Relaxed structures: Ti2Se3

Films of Ti2Se3 with (10-11) faces were cut to different thicknesses. Each has the bulk's composition, and bare surfaces. The in-plane lattice was held at the bulk's, and all atoms relaxed.

Ti2Se3 (R-3c), relaxed in PBEsol:
{"group": "R-3c", "cell": {"a": 6.244, "c": 17.567}, "sites": [["Se", "18e", 0, 0.3382, 0.75], ["Ti", "12c", 0, 0, 0.1687]]}

The (10-11) surface of Ti2Se3 (R-3c), 5.2 Å film, relaxed in r2SCAN:
10
Lattice="6.9188 -0.0645 0 -2.9042 5.6998 0 0 0 17.2558" pbc="T T F"
Se 3.669 1.185 6.921
Se 0.302 2.39 6.918
Ti 1.368 4.587 7.551
Se 4.025 4.574 7.613
Ti 5.227 2.383 8.577
Ti 1.659 1.126 8.679
Se -0.043 4.634 9.643
Ti 2.614 4.621 9.704
Se -0.334 1.183 10.338
Se 3.217 2.324 10.335

The (10-11) surface of Ti2Se3 (R-3c), 5.2 Å film, relaxed in PBEsol:
10
Lattice="6.8763 0 0 -2.8345 5.563 0 0 0 17.2558" pbc="T T F"
Se 3.646 1.226 6.919
Se 0.304 2.351 6.901
Ti 1.403 4.512 7.546
Se 4.041 4.541 7.625
Ti 5.226 2.364 8.579
Ti 1.651 1.14 8.677
Se 0 4.526 9.631
Ti 2.639 4.555 9.709
Se 3.23 2.278 10.337
Se -0.304 1.153 10.355

The (10-11) surface of Ti2Se3 (R-3c), 7.8 Å film, relaxed in r2SCAN:
15
Lattice="6.9188 -0.0645 0 -2.9042 5.6998 0 0 0 19.8397" pbc="T T F"
Se 4.729 0.997 6.099
Se 1.285 2.193 7.048
Ti 1.784 4.65 7.385
Ti -1.062 2.545 7.684
Se 3.999 4.278 8.19
Se 0.146 4.911 9.118
Ti 0.895 0.718 9.314
Se 5.622 1.733 9.92
Ti 2.303 5.025 10.526
Se 2.256 2.396 10.721
Se 4.517 4.543 11.65
Ti 4.88 1.983 12.156
Ti 1.504 0.917 12.455
Se 0.88 5.577 12.792
Se -0.176 2.087 13.74

The (10-11) surface of Ti2Se3 (R-3c), 7.8 Å film, relaxed in PBEsol:
15
Lattice="6.8763 0 0 -2.8345 5.563 0 0 0 19.8397" pbc="T T F"
Se 4.728 1.077 6.129
Se 1.362 2.11 7.146
Ti 1.81 4.584 7.388
Ti -0.992 2.527 7.709
Se 3.994 4.23 8.24
Se 0.169 4.789 9.118
Ti 0.896 0.706 9.373
Se 5.585 1.789 9.92
Ti 2.341 4.945 10.467
Se 2.299 2.371 10.722
Se 4.545 4.51 11.6
Ti 4.811 1.98 12.13
Ti 1.5 0.922 12.452
Se 0.931 5.394 12.694
Se -0.212 2.064 13.711

The (10-11) surface of Ti2Se3 (R-3c), 10.3 Å film, relaxed in r2SCAN:
20
Lattice="6.9188 -0.0645 0 -2.9042 5.6998 0 0 0 22.4236" pbc="T T F"
Se 4.594 0.124 5.681
Se 0.557 1.836 7.114
Ti 1.688 4.06 7.26
Ti 5.019 1.396 7.771
Se 4.005 3.829 8.087
Se 0.431 5.3 8.903
Ti 0.831 0.466 9.355
Se 5.736 1.692 10.139
Ti 2.614 4.812 10.18
Se 2.092 2.316 10.858
Se -2.158 4.83 11.566
Ti 4.239 2.27 12.244
Se 1.117 5.39 12.285
Ti 2.008 0.98 13.069
Se -0.497 1.846 13.521
Se 2.848 3.252 14.337
Ti 4.738 -0.014 14.652
Ti 5.165 3.021 15.164
Se -0.623 5.31 15.31
Se 5.163 1.258 16.742

The (10-11) surface of Ti2Se3 (R-3c), 10.3 Å film, relaxed in PBEsol:
20
Lattice="6.8763 0 0 -2.8345 5.563 0 0 0 22.4236" pbc="T T F"
Se 4.579 0.081 5.806
Se 0.521 1.762 7.16
Ti 1.749 3.897 7.404
Ti 4.959 1.391 7.852
Se 4.085 3.817 8.168
Se 0.475 5.198 8.99
Ti 0.88 0.521 9.395
Se 5.732 1.747 10.178
Ti 2.642 4.735 10.229
Se 2.11 2.288 10.822
Se -2.11 4.719 11.602
Ti 4.234 2.272 12.195
Se 1.144 5.26 12.245
Ti 1.955 0.924 13.029
Se -0.475 1.809 13.433
Se 2.791 3.191 14.256
Ti 4.751 0.053 14.572
Ti 5.127 3.11 15.02
Se -0.521 5.245 15.263
Se 5.132 1.363 16.618
